Crystal record: KNaIn2I3Br (Pm)

This crystal was built from KNaIn2I4 (P2/m) by replacing 25% of the I by Br in an ordered pattern.

Method
Structure relaxed by HSE06 in our DFT code. Also run on that structure: PBEsol+SOC (VASP). Relaxed separately: r2SCAN (our DFT code).

Computing times, on virtual CPUs of a shared AMD EPYC server
Method | k-points | One run
HSE06 (our DFT code) | 3×5×3 | 1.7 min on 2 CPUs
r2SCAN (our DFT code) | 3×5×3 | 77 s on 1 CPU
PBEsol+SOC (VASP) | 3×5×3 | not given
SCAN (GPAW) | 3×5×3 | not given
TASK (VASP) | 3×5×3 | not given
One run is the wall time to compute the 8-atom cell from scratch, at fixed geometry with those k-points, plus any analysis of its bands, orbitals and charges, which differs between methods.

The formation energy's elemental references include the Br2 molecule and the I2 molecule.

Properties
Property | HSE06 | r2SCAN | PBEsol+SOC
Band gap (eV) | 3.03 | 2.59 | 2.14
Formation energy (eV/atom) | −1.107 | −1.198 | n/a
Volume per atom (Å³) | 41.01 | 39.86 | n/a
Harmonic-mean electron mass (m_e) | n/a | 0.666 | n/a

In HSE06 the gap is direct. PBEsol in our DFT code disagrees on the harmonic-mean electron mass, giving 0.361 m_e. TASK in the program VASP disagrees on the band gap, giving 3.98 eV.

Stability
At 0 K, HSE06 finds no imaginary vibration at the zone centre, though PBEsol in our DFT code finds a vibration that is very soft or unstable. Its HSE06 energy of mixing from KNaIn2I4 and KNaIn2Br4 in the P2/m structure is +6 meV/atom.

Structure
data_KNaIn2I3Br
_symmetry_space_group_name_H-M 'Pm'
_symmetry_Int_Tables_number 6
_cell_length_a 8.368
_cell_length_b 4.851
_cell_length_c 8.474
_cell_angle_alpha 90
_cell_angle_beta 107.49
_cell_angle_gamma 90
loop_
_atom_site_label
_atom_site_fract_x
_atom_site_fract_y
_atom_site_fract_z
Na1 0.4673 0.5 0.9676
K1 0.0081 0 0.9877
In1 0.9957 0.5 0.4915
In2 0.4885 0 0.5104
Br1 0.2887 0 0.7904
I1 0.7563 0 0.2571
I2 0.2593 0.5 0.2363
I3 0.7361 0.5 0.759